MnGa2S2Se2 (P1)

The starting structure is a calculated one from the Open Quantum Materials Database.

Method
Structure relaxed by HSE06 in our DFT code. Also run on that structure: PBEsol+SOC (VASP). Relaxed separately: r2SCAN (our DFT code).

Computing times, on virtual CPUs of a shared AMD EPYC server
Method | k-points | One run
HSE06 (our DFT code) | 3×3×3 | 3 min on 1 CPU
r2SCAN (our DFT code) | 6×6×5 | 3 min on 2 CPUs
PBEsol+SOC (VASP) | 6×6×5 | not given
r2SCAN+rVV10 (our DFT code) | 6×6×5 | 87 s on 2 CPUs
TASK (GPAW) | 6×6×5 | not given
M08-HX (VASP) | 3×3×3 | not given
PBEsol+DMFT (w2dynamics) | 6×6×6 | not given
One run is the wall time to compute the 7-atom cell from scratch, at fixed geometry with those k-points, plus any analysis of its bands, orbitals and charges, which differs between methods. Semilocal runs correct the energies, forces and stresses of HSE06 (our DFT code) for a coarse k-mesh, and a single run's time leaves them out. DMFT's k-points and times are for primitive cells, which can have fewer atoms, and one run covers its bands and all the iterations of its loop.

The formation energy's elemental references include antiferromagnetic fcc Mn and the S8 molecule. The HSE06 k-mesh is coarse, which can put its gap about 0.05 eV off. Bulk MnGa2S2Se2 was computed with parallel spins. At its relaxed geometry under PBEsol, the lower of two antiparallel starts ends within 15 meV per magnetic atom, so the true order is left open.

Properties
Band gap (eV): HSE06 gives 2.81, r2SCAN gives 1.81, PBEsol+SOC gives 1.05
Formation energy (eV/atom): HSE06 gives −0.876, r2SCAN gives −0.867
Spin moment per atom (μB): HSE06 gives 0.71, r2SCAN gives 0.71, PBEsol+SOC gives 0.71
Volume per atom (Å³): HSE06 gives 23.95, r2SCAN gives 23.53
Harmonic-mean electron mass (m_e): r2SCAN gives 0.739
Harmonic-mean hole mass (m_e): r2SCAN gives 0.49

M08-HX typically makes a semiconductor's gap 2.1 eV too wide. The hybrid M08-HX in the program VASP disagrees on the band gap, giving 5.30 eV. PBEsol in our DFT code disagrees on the formation energy, giving −0.572 eV/atom. Dynamical mean-field theory (PBEsol+DMFT in w2dynamics; U = 6 eV and J = 0.76 eV on Mn d; a static U of 3 eV on S p and 3 eV on Se p) describes the paramagnet at 600 K. Such results depend on U and J, and a gap is typically 0.6 eV off. The paramagnet is an insulator, whose gap is set by a wide band with few states. It has a gap of about 2.4 eV and unscreened d moments of up to 4.8 μB.

Stability
At 0 K, HSE06 finds no imaginary vibration at the zone centre.

Structure
The crystal is triclinic (P1). Its primitive cell in POSCAR format:
MnGa2S2Se2
1.0
5.6167 -0.0031 -0.0002
-0.0071 5.6487 0.005
-2.765 -2.729 5.2826
S Mn Ga Se
2 1 2 2
Direct
0.3877 0.8747 0.2552
0.608 0.6353 0.7445
0.0017 0.0036 0.0014
0.2604 0.765 0.4998
0.5001 0.5227 0.9987
0.1209 0.1481 0.7267
0.8711 0.407 0.2722